Relaxed structures: MnTaMoIr

The Mn and Ta atoms of MnTaMoIr were arranged in different patterns on the sites that they share. All patterns used one cell of 16 atoms with 8 of these sites, and the atoms and the lattice relaxed.

MnTaMoIr (F-43m), spin-polarized, relaxed in PBEsol (VASP):
{"group": "F-43m", "cell": {"a": 6.185}, "sites": [["Ir", "4d", 0.25, 0.25, 0.75], ["Mn", "4a", 0, 0, 0], ["Mo", "4c", 0.25, 0.25, 0.25], ["Ta", "4b", 0, 0, 0.5]]}

MnTaMoIr (F-43m), spin-polarized, relaxed in rVV10 (our DFT code):
{"group": "F-43m", "cell": {"a": 6.294}, "sites": [["Ir", "4d", 0.25, 0.25, 0.75], ["Mn", "4a", 0, 0, 0], ["Mo", "4c", 0.25, 0.25, 0.25], ["Ta", "4b", 0, 0, 0.5]]}

MnTaMoIr (P42/mmc), spin-polarized, relaxed in PBEsol (VASP) (doubtful):
{"group": "P4_2/mmc", "cell": {"a": 4.332, "c": 6.318}, "sites": [["Ir", "2d", 0, 0.5, 0.5], ["Mn", "2e", 0, 0, 0.25], ["Mo", "2c", 0, 0.5, 0], ["Ta", "2f", 0.5, 0.5, 0.25]]}

MnTaMoIr (P42/mmc), spin-polarized, relaxed in rVV10 (our DFT code) (doubtful):
{"group": "P4_2/mmc", "cell": {"a": 4.409, "c": 6.426}, "sites": [["Ir", "2d", 0, 0.5, 0.5], ["Mn", "2e", 0, 0, 0.25], ["Mo", "2c", 0, 0.5, 0], ["Ta", "2f", 0.5, 0.5, 0.25]]}

MnTaMoIr (P42/mmc), spin-polarized, relaxed in r2SCAN (our DFT code) (doubtful):
{"group": "P4_2/mmc", "cell": {"a": 4.384, "c": 6.357}, "sites": [["Ir", "2d", 0, 0.5, 0.5], ["Mn", "2e", 0, 0, 0.25], ["Mo", "2c", 0, 0.5, 0], ["Ta", "2f", 0.5, 0.5, 0.25]]}

MnTaMoIr (P-43m), spin-polarized, relaxed in rVV10 (our DFT code):
{"group": "P-43m", "cell": {"a": 6.292}, "sites": [["Ir", "4e", 0.248, 0.248, 0.248], ["Mn", "1a", 0, 0, 0], ["Mn", "3d", 0, 0, 0.5], ["Mo", "4e", 0.2378, 0.2378, 0.7622], ["Ta", "1b", 0.5, 0.5, 0.5], ["Ta", "3c", 0, 0.5, 0.5]]}

MnTaMoIr (P-43m), spin-polarized, relaxed in r2SCAN (our DFT code) (doubtful):
{"group": "P-43m", "cell": {"a": 6.258}, "sites": [["Ir", "4e", 0.2519, 0.2519, 0.2519], ["Mn", "1a", 0, 0, 0], ["Mn", "3d", 0, 0, 0.5], ["Mo", "4e", 0.2415, 0.2415, 0.7585], ["Ta", "1b", 0.5, 0.5, 0.5], ["Ta", "3c", 0, 0.5, 0.5]]}

MnTaMoIr (P4/nmm), spin-polarized, relaxed in PBEsol (VASP) (doubtful):
{"group": "P4/nmm", "origin": 2, "cell": {"a": 4.431, "c": 6.028}, "sites": [["Ir", "2c", 0.25, 0.25, 0.7515], ["Mn", "2a", 0.25, 0.75, 0], ["Mo", "2c", 0.25, 0.25, 0.2256], ["Ta", "2b", 0.25, 0.75, 0.5]]}

MnTaMoIr (P4/nmm), spin-polarized, relaxed in rVV10 (our DFT code):
{"group": "P4/nmm", "origin": 2, "cell": {"a": 4.505, "c": 6.14}, "sites": [["Ir", "2c", 0.25, 0.25, 0.7507], ["Mn", "2a", 0.25, 0.75, 0], ["Mo", "2c", 0.25, 0.25, 0.2258], ["Ta", "2b", 0.25, 0.75, 0.5]]}

MnTaMoIr (P4/nmm), spin-polarized, relaxed in r2SCAN (our DFT code) (doubtful):
{"group": "P4/nmm", "origin": 2, "cell": {"a": 4.479, "c": 6.107}, "sites": [["Ir", "2c", 0.25, 0.25, 0.7449], ["Mn", "2a", 0.25, 0.75, 0], ["Mo", "2c", 0.25, 0.25, 0.2317], ["Ta", "2b", 0.25, 0.75, 0.5]]}
